Computed properties of MgCu2SiS2Se2 (Fmm2)

The starting structure is a calculated one from the Open Quantum Materials Database.

Our DFT code relaxed the cell in r2SCAN, with our DFT code's soft PAW datasets, plane waves to 500 eV, Gaussian smearing of 0.02 eV. A copy was also relaxed with the hybrid HSE06 (our DFT code), PBEsol (our DFT code) and the machine-learned potential SevenNet-0.

Computing times, on virtual CPUs of a shared AMD EPYC server
Method | k-points | One run
r2SCAN (our DFT code) | 6×6×6 | 1.9 min on 1 CPU
PBEsol (our DFT code) | 6×6×6 | 51 s on 1 CPU
r2SCAN+D3(BJ) (GPAW) | 6×6×6 | not given
RS-DDH (VASP) | 3×3×3 | not given
HSE06 (our DFT code) | 3×3×3 | 59 s on 1 CPU
SevenNet-0 | n/a | under 1 s on 1 CPU
One run is the wall time to compute the 8-atom cell from scratch, at fixed geometry with those k-points, plus any analysis of its bands, orbitals and charges, which differs between methods. One run of RS-DDH (VASP) leaves out the run for its permittivity. Semilocal runs correct the energies, forces and stresses of HSE06 (our DFT code) for a coarse k-mesh, and a single run's time leaves them out.

The formation energy's elemental references include the S8 molecule. The HSE06 k-mesh is coarse, which can put its gap about 0.05 eV off.

The crystal is orthorhombic, Fmm2 (No. 42), with a = 7.812 Å, b = 7.832 Å, c = 10.546 Å. Its sites are Mg 4a (0, 0, 0.2227); Si 4a (0, 0, 0.7322); S 8d (0.279, 0, 0.1095); Cu 8b (1/4, 1/4, 0.4994); Se 8c (0, 0.268, 0.3634). Mg has 2 S at 2.48 and 2 Se at 2.57 Å; Si has 2 S at 2.16 and 2 Se at 2.28 Å; Cu has 2 S at 2.29 and 2 Se at 2.43 Å.

Band gap (eV): r2SCAN gives 1.67, HSE06 gives 2.40, PBEsol gives 1.21
Formation energy (eV/atom): r2SCAN gives −0.746, HSE06 gives −0.766, PBEsol gives −0.630, SevenNet-0 gives −0.616
Volume per atom (Å³): r2SCAN gives 20.16, HSE06 gives 20.49, PBEsol gives 19.81, SevenNet-0 gives 20.64
Mean static permittivity: r2SCAN gives 8.8
Bulk modulus (GPa): HSE06 gives 67, PBEsol gives 75, SevenNet-0 gives 65
Harmonic-mean electron mass (m_e): r2SCAN gives 0.230, HSE06 gives 0.226, PBEsol gives 0.183

In r2SCAN the gap is direct; the valence edge is mainly Cu d and Se p.

At 0 K, r2SCAN finds no imaginary vibration at the zone centre.